Relaxed structures: Mg2Mo4NiRh5

Biaxial strain was applied to Mg2Mo4NiRh5 in the (001) plane. Positive strain is tensile. The atoms and the rest of the lattice relaxed, so that the only stress is the imposed one.

Mg2Mo4NiRh5 (I4/mmm), -2% biaxial strain in the (001) plane, relaxed in r2SCAN (VASP):
{"group": "I4/mmm", "cell": {"a": 3.857, "c": 22.771}, "sites": [["Mg", "4d", 0, 0.5, 0.25], ["Mo", "8g", 0, 0.5, 0.0839], ["Ni", "2b", 0, 0, 0.5], ["Rh", "2a", 0, 0, 0], ["Rh", "4e", 0, 0, 0.1645], ["Rh", "4e", 0, 0, 0.3356]]}

Mg2Mo4NiRh5 (I4/mmm), -2% biaxial strain in the (001) plane, relaxed in PBEsol (VASP):
{"group": "I4/mmm", "cell": {"a": 3.832, "c": 22.76}, "sites": [["Mg", "4d", 0, 0.5, 0.25], ["Mo", "8g", 0, 0.5, 0.0834], ["Ni", "2b", 0, 0, 0.5], ["Rh", "2a", 0, 0, 0], ["Rh", "4e", 0, 0, 0.1635], ["Rh", "4e", 0, 0, 0.3366]]}

Mg2Mo4NiRh5 (I4/mmm), -1% biaxial strain in the (001) plane, relaxed in r2SCAN (VASP):
{"group": "I4/mmm", "cell": {"a": 3.897, "c": 22.55}, "sites": [["Mg", "4d", 0, 0.5, 0.25], ["Mo", "8g", 0, 0.5, 0.0841], ["Ni", "2b", 0, 0, 0.5], ["Rh", "2a", 0, 0, 0], ["Rh", "4e", 0, 0, 0.1647], ["Rh", "4e", 0, 0, 0.3355]]}

Mg2Mo4NiRh5 (I4/mmm), -1% biaxial strain in the (001) plane, relaxed in PBEsol (VASP):
{"group": "I4/mmm", "cell": {"a": 3.871, "c": 22.539}, "sites": [["Mg", "4d", 0, 0.5, 0.25], ["Mo", "8g", 0, 0.5, 0.0836], ["Ni", "2b", 0, 0, 0.5], ["Rh", "2a", 0, 0, 0], ["Rh", "4e", 0, 0, 0.1636], ["Rh", "4e", 0, 0, 0.3365]]}

Mg2Mo4NiRh5 (I4/mmm), +1% biaxial strain in the (001) plane, relaxed in r2SCAN (VASP):
{"group": "I4/mmm", "cell": {"a": 3.975, "c": 22.082}, "sites": [["Mg", "4d", 0, 0.5, 0.25], ["Mo", "8g", 0, 0.5, 0.0847], ["Ni", "2b", 0, 0, 0.5], ["Rh", "2a", 0, 0, 0], ["Rh", "4e", 0, 0, 0.1653], ["Rh", "4e", 0, 0, 0.3351]]}

Mg2Mo4NiRh5 (I4/mmm), +1% biaxial strain in the (001) plane, relaxed in PBEsol (VASP):
{"group": "I4/mmm", "cell": {"a": 3.949, "c": 22.089}, "sites": [["Mg", "4d", 0, 0.5, 0.25], ["Mo", "8g", 0, 0.5, 0.0841], ["Ni", "2b", 0, 0, 0.5], ["Rh", "2a", 0, 0, 0], ["Rh", "4e", 0, 0, 0.1641], ["Rh", "4e", 0, 0, 0.3362]]}

Mg2Mo4NiRh5 (I4/mmm), +2% biaxial strain in the (001) plane, relaxed in r2SCAN (VASP):
{"group": "I4/mmm", "cell": {"a": 4.015, "c": 21.831}, "sites": [["Mg", "4d", 0, 0.5, 0.25], ["Mo", "8g", 0, 0.5, 0.085], ["Ni", "2b", 0, 0, 0.5], ["Rh", "2a", 0, 0, 0], ["Rh", "4e", 0, 0, 0.1657], ["Rh", "4e", 0, 0, 0.3347]]}

Mg2Mo4NiRh5 (I4/mmm), +2% biaxial strain in the (001) plane, relaxed in PBEsol (VASP):
{"group": "I4/mmm", "cell": {"a": 3.988, "c": 21.846}, "sites": [["Mg", "4d", 0, 0.5, 0.25], ["Mo", "8g", 0, 0.5, 0.0844], ["Ni", "2b", 0, 0, 0.5], ["Rh", "2a", 0, 0, 0], ["Rh", "4e", 0, 0, 0.1644], ["Rh", "4e", 0, 0, 0.336]]}

Mg2Mo4NiRh5 (I4/mmm), +2% biaxial strain in the (001) plane, other dimensions held, relaxed in r2SCAN (VASP):
{"group": "I4/mmm", "cell": {"a": 4.015, "c": 22.322}, "sites": [["Mg", "4d", 0, 0.5, 0.25], ["Mo", "8g", 0, 0.5, 0.0843], ["Ni", "2b", 0, 0, 0.5], ["Rh", "2a", 0, 0, 0], ["Rh", "4e", 0, 0, 0.164], ["Rh", "4e", 0, 0, 0.3365]]}

Mg2Mo4NiRh5 (I4/mmm), +2% biaxial strain in the (001) plane, other dimensions held, relaxed in PBEsol (VASP):
{"group": "I4/mmm", "cell": {"a": 3.988, "c": 22.319}, "sites": [["Mg", "4d", 0, 0.5, 0.25], ["Mo", "8g", 0, 0.5, 0.0837], ["Ni", "2b", 0, 0, 0.5], ["Rh", "2a", 0, 0, 0], ["Rh", "4e", 0, 0, 0.1628], ["Rh", "4e", 0, 0, 0.3376]]}
